Relaxed structures: Cu2ZnSiS3Se

In Cu2ZnSiS3Se, every Zn atom was replaced by Be or Ca. Each began in the structure of Cu2ZnSiS3Se, and the atoms and the lattice relaxed within its symmetry.

Cu2ZnSiS3Se (Cm), relaxed in r2SCAN+SOC:
{"group": "Cm", "cell": {"a": 7.52, "b": 7.457, "c": 6.494, "beta": 125.0}, "sites": [["Cu", "4b", 0.4997, 0.2659, 0.0005], ["S", "2a", 0.1237, 0, 0.2749], ["S", "4b", 0.132, 0.2327, 0.7612], ["Se", "2a", 0.1453, 0.5, 0.2599], ["Si", "2a", 0.0162, 0, 0.5191], ["Zn", "2a", 0.0054, 0.5, 0.5203]]}

Cu2BeSiS3Se (Cm), relaxed in PBEsol:
{"group": "Cm", "cell": {"a": 7.2, "b": 7.102, "c": 6.413, "beta": 124.08}, "sites": [["Be", "2a", 0.4961, 0, 0.4782], ["Cu", "4b", 0.4984, 0.2682, 0.9998], ["S", "2a", 0.3518, 0.5, 0.7127], ["S", "4b", 0.3735, 0.2482, 0.2496], ["Se", "2a", 0.3693, 0, 0.7302], ["Si", "2a", 0.485, 0.5, 0.4825]]}

Cu2BeSiS3Se (Cm), relaxed in r2SCAN+SOC:
{"group": "Cm", "cell": {"a": 7.227, "b": 7.133, "c": 6.472, "beta": 123.87}, "sites": [["Be", "2a", 0.4963, 0, 0.4789], ["Cu", "4b", 0.4982, 0.2682, 0.9992], ["S", "2a", 0.3522, 0.5, 0.71], ["S", "4b", 0.375, 0.25, 0.2525], ["Se", "2a", 0.3661, 0, 0.7276], ["Si", "2a", 0.4849, 0.5, 0.4823]]}

Cu2CaSiS3Se (Cm), relaxed in PBEsol:
{"group": "Cm", "cell": {"a": 8.023, "b": 8.487, "c": 6.057, "beta": 129.55}, "sites": [["Ca", "2a", 0.0282, 0.5, 0.6047], ["Cu", "4b", 0.499, 0.2606, 0.992], ["S", "2a", 0.081, 0, 0.2209], ["S", "4b", 0.1474, 0.2019, 0.776], ["Se", "2a", 0.1432, 0.5, 0.2318], ["Si", "2a", 0.0089, 0, 0.5043]]}

Cu2CaSiS3Se (Cm), relaxed in r2SCAN+SOC:
{"group": "Cm", "cell": {"a": 8.123, "b": 8.579, "c": 6.106, "beta": 130.04}, "sites": [["Ca", "2a", 0.0322, 0.5, 0.6014], ["Cu", "4b", 0.4971, 0.2612, 0.9924], ["S", "2a", 0.0826, 0, 0.2272], ["S", "4b", 0.144, 0.2008, 0.7739], ["Se", "2a", 0.1469, 0.5, 0.2306], ["Si", "2a", 0.0102, 0, 0.506]]}
